Crystal record: LuSc3Sb4 (Pm-3m)

This crystal was modelled from LuSb (Fm-3m) by replacing 75% of the Lu by Sc in an ordered pattern.

Method
We optimised the atoms and lattice with plane-wave r2SCAN in VASP, keeping the symmetry. For comparison we relaxed it with PBEsol (VASP), the machine-learned potential PET-MAD-S 1.6 and OFR2 (VASP).

Computing times, on virtual CPUs of a shared AMD EPYC server
Method | k-points | One run
r2SCAN (VASP) | 6×6×6 | 3.5 min on 2 CPUs
PBEsol (VASP) | 6×6×6 | 2.5 min on 1 CPU
OFR2 (VASP) | 6×6×6 | 3.1 min on 2 CPUs
HSEsol (VASP) | 6×6×6 | 22 min on 16 CPUs
PET-MAD-S 1.6 | n/a | under 1 s on 1 CPU
One run is the wall time to compute the 8-atom cell from scratch, at fixed geometry with those k-points, plus any analysis of its bands, orbitals and charges, which differs between methods. HSEsol (VASP) takes its exact exchange from every second k-point along each axis.

OFR2 is an orbital-free form of r2SCAN, made for metals, which takes the density's Laplacian in place of the kinetic energy density.

Structure
The crystal is cubic (Pm-3m). Its primitive cell in POSCAR format:
LuSc3Sb4
1.0
0 0 5.9434
0 -5.9434 0
5.9434 0 0
Sb Sc Lu
4 3 1
Direct
0.5 0.5 0.5
0.5 0 0
0 0.5 0
0 0 0.5
0 0 0
0 0.5 0.5
0.5 0 0.5
0.5 0.5 0

Lu has 6 Sb at 2.97 Å; Sc has 6 Sb at 2.97 Å.

Properties
Property | Method and value
Formation energy (eV/atom) | r2SCAN gives −1.143, PBEsol gives −0.979, PET-MAD-S 1.6 gives −1.150, OFR2 gives −1.071
Volume per atom (Å³) | r2SCAN gives 26.24, PBEsol gives 25.20, PET-MAD-S 1.6 gives 26.04, OFR2 gives 25.46
Bulk modulus (GPa) | PBEsol gives 70, PET-MAD-S 1.6 gives 66
Shear modulus (GPa) | PBEsol gives 39, PET-MAD-S 1.6 gives 40
Debye temperature from elasticity (K) | PBEsol gives 274, PET-MAD-S 1.6 gives 279

It has no band gap in r2SCAN. It has none in HSEsol either.

Stability
At 0 K, r2SCAN finds no imaginary vibration at the zone centre. Its r2SCAN energy of mixing from LuSb and ScSb in the Fm-3m structure is +10 meV/atom.